Relaxed structures: La3Ir2PtSn3

Films of La3Ir2PtSn3 with (10-10) faces were cut to different thicknesses. Each has the bulk's composition, and bare surfaces. Indices refer to the conventional cell of the ordered crystal (P-62m). The in-plane lattice was held at the bulk's, and all atoms relaxed.

La3Ir2PtSn3 (P-62m), relaxed in PBEsol:
{"group": "P-62m", "cell": {"a": 7.485, "c": 4.187}, "sites": [["Ir", "2d", "1/3", "2/3", 0.5], ["La", "3f", 0, 0.4177, 0], ["Pt", "1a", 0, 0, 0], ["Sn", "3g", 0, 0.7481, 0.5]]}

The (10-10) surface of La3Ir2PtSn3 (P-62m), 6.5 Å film, relaxed in r2SCAN:
9
Lattice="4.2189 0 0 0 7.573 0 0 0 18.4153" pbc="T T F"
La 0 1.958 6.592
Ir 2.109 0.13 7.391
Sn 2.109 4.782 7.387
Sn 2.109 2.091 9.208
Pt 0 3.81 9.208
La 0 6.863 9.208
Ir 2.109 0.13 11.024
Sn 2.109 4.782 11.028
La 0 1.958 11.824

The (10-10) surface of La3Ir2PtSn3 (P-62m), 6.5 Å film, relaxed in PBEsol:
9
Lattice="4.1863 0 0 0 7.4851 0 0 0 18.4153" pbc="T T F"
La 0 1.933 6.616
Ir 2.093 0.113 7.394
Sn 2.093 4.732 7.406
Sn 2.093 2.06 9.208
Pt 0 3.78 9.208
La 0 6.801 9.208
Ir 2.093 0.113 11.021
Sn 2.093 4.732 11.009
La 0 1.933 11.8

The (10-10) surface of La3Ir2PtSn3 (P-62m), 13.0 Å film, relaxed in r2SCAN:
18
Lattice="4.2189 0 0 0 7.573 0 0 0 24.8974" pbc="T T F"
La 0 1.998 6.592
Ir 2.109 0.103 7.337
Sn 2.109 4.731 7.29
La 0 6.903 9.128
Pt 0 3.793 9.177
Sn 2.109 1.975 9.256
Sn 2.109 4.764 10.773
Ir 2.109 0.013 11.379
La 0 2.225 11.951
La 0 6.011 12.946
Ir 2.109 3.8 13.519
Sn 2.109 0.977 14.124
Sn 2.109 5.762 15.641
Pt 0 0.007 15.721
La 0 3.117 15.769
Sn 2.109 0.944 17.607
Ir 2.109 3.89 17.561
La 0 5.785 18.306

The (10-10) surface of La3Ir2PtSn3 (P-62m), 13.0 Å film, relaxed in PBEsol:
18
Lattice="4.1863 0 0 0 7.4851 0 0 0 24.8974" pbc="T T F"
La 0 1.955 6.652
Sn 2.093 4.68 7.341
Ir 2.093 0.084 7.381
Pt 0 3.759 9.204
La 0 6.835 9.18
Sn 2.093 1.949 9.295
Sn 2.093 4.714 10.799
Ir 2.093 0.018 11.392
La 0 2.204 11.952
La 0 5.947 12.945
Ir 2.093 3.76 13.506
Sn 2.093 0.972 14.099
Sn 2.093 5.692 15.603
Pt 0 0.017 15.694
La 0 3.092 15.717
Ir 2.093 3.827 17.516
Sn 2.093 0.937 17.556
La 0 5.697 18.245

The (10-10) surface of La3Ir2PtSn3 (P-62m), 19.4 Å film, relaxed in r2SCAN:
27
Lattice="4.2189 0 0 0 7.573 0 0 0 31.3795" pbc="T T F"
La 0 1.982 6.558
Ir 2.109 0.089 7.297
Sn 2.109 4.716 7.267
Pt 0 3.78 9.141
La 0 6.888 9.094
Sn 2.109 1.953 9.222
Sn 2.109 4.759 10.747
Ir 2.109 0.007 11.352
La 0 2.224 11.893
La 0 6.008 12.931
Ir 2.109 3.811 13.517
Sn 2.109 0.972 14.05
Pt 0 0.024 15.69
La 0 3.192 15.69
Sn 2.109 5.704 15.69
Sn 2.109 0.972 17.33
Ir 2.109 3.811 17.863
La 0 6.008 18.448
La 0 2.224 19.487
Ir 2.109 0.007 20.027
Sn 2.109 4.759 20.633
Sn 2.109 1.953 22.158
Pt 0 3.78 22.238
La 0 6.888 22.286
Ir 2.109 0.089 24.082
Sn 2.109 4.716 24.113
La 0 1.982 24.821

The (10-10) surface of La3Ir2PtSn3 (P-62m), 19.4 Å film, relaxed in PBEsol:
27
Lattice="4.1863 0 0 0 7.4851 0 0 0 31.3795" pbc="T T F"
La 0 1.938 6.655
Ir 2.093 0.069 7.378
Sn 2.093 4.664 7.353
Pt 0 3.745 9.205
La 0 6.82 9.183
Sn 2.093 1.928 9.296
Sn 2.093 4.707 10.808
Ir 2.093 0.006 11.399
La 0 2.204 11.934
La 0 5.94 12.965
Ir 2.093 3.77 13.538
Sn 2.093 0.967 14.064
Pt 0 0.027 15.69
La 0 3.158 15.69
Sn 2.093 5.634 15.69
Sn 2.093 0.967 17.316
Ir 2.093 3.77 17.842
La 0 5.94 18.415
La 0 2.204 19.445
Ir 2.093 0.006 19.98
Sn 2.093 4.707 20.571
Sn 2.093 1.928 22.084
Pt 0 3.745 22.174
La 0 6.82 22.196
Ir 2.093 0.069 24.001
Sn 2.093 4.664 24.026
La 0 1.938 24.725
